Relaxed structures: YNi2Ge2

One point defect at a time was put into YNi2Ge2: Y vacancy; H interstitial. The perfect cell has 25 atoms. Its lattice was held, and the atoms relaxed.

A neutral Y vacancy in YNi2Ge2 (I4/mmm), 25-atom cell, relaxed in PBE:
{"group": "I4/m", "cell": {"a": 9.107, "c": 9.816}, "sites": [["Ge", "4e", 0, 0, 0.37], ["Ge", "16i", 0.0954, 0.2943, 0.1287], ["Ni", "4d", 0, 0.5, 0.25], ["Ni", "16i", 0.1034, 0.7965, 0.255], ["Y", "8h", 0.0996, 0.3014, 0.5]]}

A neutral H interstitial in YNi2Ge2 (I4/mmm), 25-atom cell, relaxed in PBE:
26
Lattice="2.0365 -6.1094 4.9082 -2.0365 6.1094 4.9082 -6.1094 -2.0365 4.9082" pbc="T T T"
Ni -0.032 -2.023 2.479
Ni -2.022 -0.037 2.476
Y -6.109 -2.032 4.934
Y -2.002 2.05 4.918
Y -2.03 -2.031 4.963
Ge -4.086 0.003 6.14
Ge -4.06 4.08 6.141
Ge -0.002 -4.088 6.243
Ge -4.07 -4.048 6.243
Ni -2.072 0.14 7.325
Ni -4.087 -1.989 7.384
Ni 0.06 -2.046 7.405
Ni -6.078 -0.003 7.387
Ni -4.073 2.041 7.355
Ni -2.036 -4.068 7.467
Ge -2.052 -6.246 8.489
Ge -2.021 -1.89 8.49
Ge -6.109 -2.031 8.587
Ge -6.073 2.007 8.621
Ge -2.073 2.076 8.62
H -2.036 -4.067 9.036
Y -4.107 -4.077 9.826
Y -4.079 0.004 9.871
Ge -6.109 -2.032 11.127
Ni -4.038 -2.167 12.233
Ni -6.169 0.019 12.313
